Relaxed structures: Pb2HgSn2Te5

Biaxial strain was applied to Pb2HgSn2Te5 in the (001) plane. Positive strain is tensile. Indices refer to the conventional cell of the ordered crystal (P4mm). The atoms and the rest of the lattice relaxed, so that the only stress is the imposed one.

Pb2HgSn2Te5 (P4mm), -1% biaxial strain in the (001) plane, relaxed in r2SCAN (VASP) (doubtful: the k-mesh, or the interpolation on it, may be too coarse):
{"group": "P4mm", "cell": {"a": 4.404, "c": 16.078}, "sites": [["Hg", "1a", 0, 0, 0.3738], ["Pb", "1a", 0, 0, 0.1818], ["Pb", "1a", 0, 0, 0.9618], ["Sn", "1a", 0, 0, 0.5521], ["Sn", "1a", 0, 0, 0.7497], ["Te", "1b", 0.5, 0.5, 0.1356], ["Te", "1b", 0.5, 0.5, 0.3419], ["Te", "1b", 0.5, 0.5, 0.538], ["Te", "1b", 0.5, 0.5, 0.7349], ["Te", "1b", 0.5, 0.5, 0.9304]]}

Pb2HgSn2Te5 (P4mm), -1% biaxial strain in the (001) plane, relaxed in PBEsol (VASP) (doubtful: the k-mesh, or the interpolation on it, may be too coarse):
{"group": "P4mm", "cell": {"a": 4.334, "c": 15.91}, "sites": [["Hg", "1a", 0, 0, 0.3759], ["Pb", "1a", 0, 0, 0.1848], ["Pb", "1a", 0, 0, 0.9679], ["Sn", "1a", 0, 0, 0.5547], ["Sn", "1a", 0, 0, 0.7541], ["Te", "1b", 0.5, 0.5, 0.1322], ["Te", "1b", 0.5, 0.5, 0.3384], ["Te", "1b", 0.5, 0.5, 0.534], ["Te", "1b", 0.5, 0.5, 0.7309], ["Te", "1b", 0.5, 0.5, 0.9271]]}

Pb2HgSn2Te5 (P4mm), +1% biaxial strain in the (001) plane, relaxed in r2SCAN (VASP) (doubtful: the k-mesh, or the interpolation on it, may be too coarse):
{"group": "P4mm", "cell": {"a": 4.493, "c": 16.017}, "sites": [["Hg", "1a", 0, 0, 0.3684], ["Pb", "1a", 0, 0, 0.1749], ["Pb", "1a", 0, 0, 0.9571], ["Sn", "1a", 0, 0, 0.5493], ["Sn", "1a", 0, 0, 0.748], ["Te", "1b", 0.5, 0.5, 0.1422], ["Te", "1b", 0.5, 0.5, 0.3443], ["Te", "1b", 0.5, 0.5, 0.5397], ["Te", "1b", 0.5, 0.5, 0.7395], ["Te", "1b", 0.5, 0.5, 0.9367]]}

Pb2HgSn2Te5 (P4mm), +1% biaxial strain in the (001) plane, relaxed in PBEsol (VASP) (doubtful: the k-mesh, or the interpolation on it, may be too coarse):
{"group": "P4mm", "cell": {"a": 4.422, "c": 15.853}, "sites": [["Hg", "1a", 0, 0, 0.3696], ["Pb", "1a", 0, 0, 0.1775], ["Pb", "1a", 0, 0, 0.9611], ["Sn", "1a", 0, 0, 0.5507], ["Sn", "1a", 0, 0, 0.7506], ["Te", "1b", 0.5, 0.5, 0.1389], ["Te", "1b", 0.5, 0.5, 0.3424], ["Te", "1b", 0.5, 0.5, 0.538], ["Te", "1b", 0.5, 0.5, 0.7369], ["Te", "1b", 0.5, 0.5, 0.9345]]}

Pb2HgSn2Te5 (P4mm), +2% biaxial strain in the (001) plane, relaxed in r2SCAN (VASP) (doubtful: the k-mesh, or the interpolation on it, may be too coarse):
{"group": "P4mm", "cell": {"a": 4.537, "c": 15.994}, "sites": [["Hg", "1a", 0, 0, 0.3657], ["Pb", "1a", 0, 0, 0.1713], ["Pb", "1a", 0, 0, 0.9558], ["Sn", "1a", 0, 0, 0.5479], ["Sn", "1a", 0, 0, 0.747], ["Te", "1b", 0.5, 0.5, 0.1463], ["Te", "1b", 0.5, 0.5, 0.3455], ["Te", "1b", 0.5, 0.5, 0.5398], ["Te", "1b", 0.5, 0.5, 0.7418], ["Te", "1b", 0.5, 0.5, 0.9389]]}

Pb2HgSn2Te5 (P4mm), +2% biaxial strain in the (001) plane, relaxed in PBEsol (VASP) (doubtful: the k-mesh, or the interpolation on it, may be too coarse):
{"group": "P4mm", "cell": {"a": 4.465, "c": 15.832}, "sites": [["Hg", "1a", 0, 0, 0.3667], ["Pb", "1a", 0, 0, 0.174], ["Pb", "1a", 0, 0, 0.9586], ["Sn", "1a", 0, 0, 0.549], ["Sn", "1a", 0, 0, 0.7491], ["Te", "1b", 0.5, 0.5, 0.1424], ["Te", "1b", 0.5, 0.5, 0.344], ["Te", "1b", 0.5, 0.5, 0.5392], ["Te", "1b", 0.5, 0.5, 0.7394], ["Te", "1b", 0.5, 0.5, 0.9376]]}

Pb2HgSn2Te5 (P4mm), +2% biaxial strain in the (001) plane, other dimensions held, relaxed in r2SCAN (VASP) (doubtful: the k-mesh, or the interpolation on it, may be too coarse):
{"group": "P4mm", "cell": {"a": 4.537, "c": 16.047}, "sites": [["Hg", "1a", 0, 0, 0.3663], ["Pb", "1a", 0, 0, 0.1721], ["Pb", "1a", 0, 0, 0.9558], ["Sn", "1a", 0, 0, 0.5481], ["Sn", "1a", 0, 0, 0.7469], ["Te", "1b", 0.5, 0.5, 0.1459], ["Te", "1b", 0.5, 0.5, 0.3455], ["Te", "1b", 0.5, 0.5, 0.5397], ["Te", "1b", 0.5, 0.5, 0.7413], ["Te", "1b", 0.5, 0.5, 0.9384]]}

Pb2HgSn2Te5 (P4mm), +2% biaxial strain in the (001) plane, other dimensions held, relaxed in PBEsol (VASP) (doubtful: the k-mesh, or the interpolation on it, may be too coarse):
{"group": "P4mm", "cell": {"a": 4.465, "c": 15.876}, "sites": [["Hg", "1a", 0, 0, 0.3672], ["Pb", "1a", 0, 0, 0.1745], ["Pb", "1a", 0, 0, 0.9587], ["Sn", "1a", 0, 0, 0.5492], ["Sn", "1a", 0, 0, 0.7493], ["Te", "1b", 0.5, 0.5, 0.142], ["Te", "1b", 0.5, 0.5, 0.3439], ["Te", "1b", 0.5, 0.5, 0.5391], ["Te", "1b", 0.5, 0.5, 0.739], ["Te", "1b", 0.5, 0.5, 0.9371]]}
